Relaxed structures: TiZrCN

In TiZrCN, one C atom in 8 (next to 5 Ti and 1 Zr) was replaced by B or Cl. All runs used one cell of 32 atoms, in which the atoms and the lattice relaxed.

TiZrCN (P4mm), relaxed in PBEsol (VASP):
{"group": "P4mm", "cell": {"a": 3.155, "c": 8.898}, "sites": [["C", "1a", 0, 0, 0.4964], ["C", "1b", 0.5, 0.5, 0.2377], ["N", "1a", 0, 0, 0.0065], ["N", "1b", 0.5, 0.5, 0.7618], ["Ti", "1a", 0, 0, 0.241], ["Ti", "1b", 0.5, 0.5, 0.0117], ["Zr", "1a", 0, 0, 0.7553], ["Zr", "1b", 0.5, 0.5, 0.4897]]}

B substituting for C (next to 5 Ti and 1 Zr) in TiZrCN (P4mm), 1 in 8, relaxed in r2SCAN (VASP):
{"group": "I4mm", "cell": {"a": 6.373, "c": 17.995}, "sites": [["B", "2a", 0, 0, 0.3807], ["C", "2a", 0, 0, 0.8816], ["C", "4b", 0, 0.5, 0.3816], ["C", "8c", 0.2495, 0.2495, 0.7508], ["N", "2a", 0, 0, 0.1192], ["N", "2a", 0, 0, 0.6193], ["N", "4b", 0, 0.5, 0.1187], ["N", "8c", 0.249, 0.249, 0.9973], ["Ti", "2a", 0, 0, 0.4963], ["Ti", "2a", 0, 0, 0.9942], ["Ti", "4b", 0, 0.5, 0.4936], ["Ti", "8c", 0.2488, 0.2488, 0.8802], ["Zr", "2a", 0, 0, 0.2523], ["Zr", "2a", 0, 0, 0.7554], ["Zr", "4b", 0, 0.5, 0.256], ["Zr", "8c", 0.2497, 0.2497, 0.6221]]}

B substituting for C (next to 5 Ti and 1 Zr) in TiZrCN (P4mm), 1 in 8, relaxed in PBEsol (VASP):
{"group": "I4mm", "cell": {"a": 6.322, "c": 17.841}, "sites": [["B", "2a", 0, 0, 0.3806], ["C", "2a", 0, 0, 0.8813], ["C", "4b", 0, 0.5, 0.3814], ["C", "8c", 0.2497, 0.2497, 0.7514], ["N", "2a", 0, 0, 0.1194], ["N", "2a", 0, 0, 0.6195], ["N", "4b", 0, 0.5, 0.1189], ["N", "8c", 0.2492, 0.2492, 0.997], ["Ti", "2a", 0, 0, 0.4972], ["Ti", "2a", 0, 0, 0.9949], ["Ti", "4b", 0, 0.5, 0.4942], ["Ti", "8c", 0.2479, 0.2479, 0.88], ["Zr", "2a", 0, 0, 0.2515], ["Zr", "2a", 0, 0, 0.7547], ["Zr", "4b", 0, 0.5, 0.2554], ["Zr", "8c", 0.2498, 0.2498, 0.6219]]}

Cl substituting for C (next to 5 Ti and 1 Zr) in TiZrCN (P4mm), 1 in 8, relaxed in r2SCAN (VASP):
{"group": "I4mm", "cell": {"a": 6.428, "c": 18.056}, "sites": [["C", "2a", 0, 0, 0.8798], ["C", "4b", 0, 0.5, 0.3808], ["C", "8c", 0.2485, 0.2485, 0.2527], ["Cl", "2a", 0, 0, 0.3804], ["N", "2a", 0, 0, 0.1192], ["N", "2a", 0, 0, 0.6232], ["N", "4b", 0, 0.5, 0.1185], ["N", "8c", 0.2484, 0.2484, 0.4965], ["Ti", "2a", 0, 0, 0.5118], ["Ti", "2a", 0, 0, 0.9994], ["Ti", "4b", 0, 0.5, 0.493], ["Ti", "8c", 0.2258, 0.2258, 0.8793], ["Zr", "2a", 0, 0, 0.2408], ["Zr", "2a", 0, 0, 0.7495], ["Zr", "4b", 0, 0.5, 0.2561], ["Zr", "8c", 0.2488, 0.2488, 0.6212]]}

Cl substituting for C (next to 5 Ti and 1 Zr) in TiZrCN (P4mm), 1 in 8, relaxed in PBEsol (VASP):
{"group": "I4mm", "cell": {"a": 6.374, "c": 17.899}, "sites": [["C", "2a", 0, 0, 0.8797], ["C", "4b", 0, 0.5, 0.3805], ["C", "8c", 0.2485, 0.2485, 0.2533], ["Cl", "2a", 0, 0, 0.3804], ["N", "2a", 0, 0, 0.1189], ["N", "2a", 0, 0, 0.6232], ["N", "4b", 0, 0.5, 0.1188], ["N", "8c", 0.248, 0.248, 0.4962], ["Ti", "2a", 0, 0, 0.5117], ["Ti", "2a", 0, 0, 0.9993], ["Ti", "4b", 0, 0.5, 0.4937], ["Ti", "8c", 0.227, 0.227, 0.879], ["Zr", "2a", 0, 0, 0.2411], ["Zr", "2a", 0, 0, 0.7496], ["Zr", "4b", 0, 0.5, 0.2553], ["Zr", "8c", 0.2491, 0.2491, 0.6213]]}
